Relaxed structures: BaZrO3

In BaZrO3, one Zr atom in 6 was replaced by Li, Ga or Pd. All runs used one cell of 30 atoms, in which the atoms and the lattice relaxed.

Li substituting for Zr in BaZrO3 (I4/mcm), 1 in 6, spin-polarized, relaxed in PBEsol:
{"group": "I4/m", "cell": {"a": 5.883, "c": 25.115}, "sites": [["Ba", "4d", 0, 0.5, 0.25], ["Ba", "8g", 0, 0.5, 0.0787], ["Li", "2a", 0, 0, 0], ["O", "4e", 0, 0, 0.0842], ["O", "4e", 0, 0, 0.25], ["O", "4e", 0, 0, 0.4162], ["O", "8h", 0.2394, 0.7481, 0.5], ["O", "16i", 0.2247, 0.2746, 0.3329], ["Zr", "2b", 0, 0, 0.5], ["Zr", "4e", 0, 0, 0.1648], ["Zr", "4e", 0, 0, 0.3333]]}

Ga substituting for Zr in BaZrO3 (I4/mcm), 1 in 6, spin-polarized, relaxed in PBEsol:
{"group": "I4/m", "cell": {"a": 5.866, "c": 24.912}, "sites": [["Ba", "4d", 0, 0.5, 0.25], ["Ba", "8g", 0, 0.5, 0.0797], ["Ga", "2a", 0, 0, 0], ["O", "4e", 0, 0, 0.0805], ["O", "4e", 0, 0, 0.2491], ["O", "4e", 0, 0, 0.4167], ["O", "8h", 0.2436, 0.2495, 0], ["O", "16i", 0.2278, 0.2721, 0.3337], ["Zr", "2b", 0, 0, 0.5], ["Zr", "4e", 0, 0, 0.1636], ["Zr", "4e", 0, 0, 0.3329]]}

Pd substituting for Zr in BaZrO3 (I4/mcm), 1 in 6, relaxed in PBEsol:
{"group": "I4/m", "cell": {"a": 5.847, "c": 24.924}, "sites": [["Ba", "4d", 0, 0.5, 0.25], ["Ba", "8g", 0, 0.5, 0.0808], ["O", "4e", 0, 0, 0.0807], ["O", "4e", 0, 0, 0.2488], ["O", "4e", 0, 0, 0.4172], ["O", "8h", 0.2418, 0.2496, 0], ["O", "16i", 0.2225, 0.2773, 0.334], ["Pd", "2a", 0, 0, 0], ["Zr", "2b", 0, 0, 0.5], ["Zr", "4e", 0, 0, 0.1648], ["Zr", "4e", 0, 0, 0.3332]]}
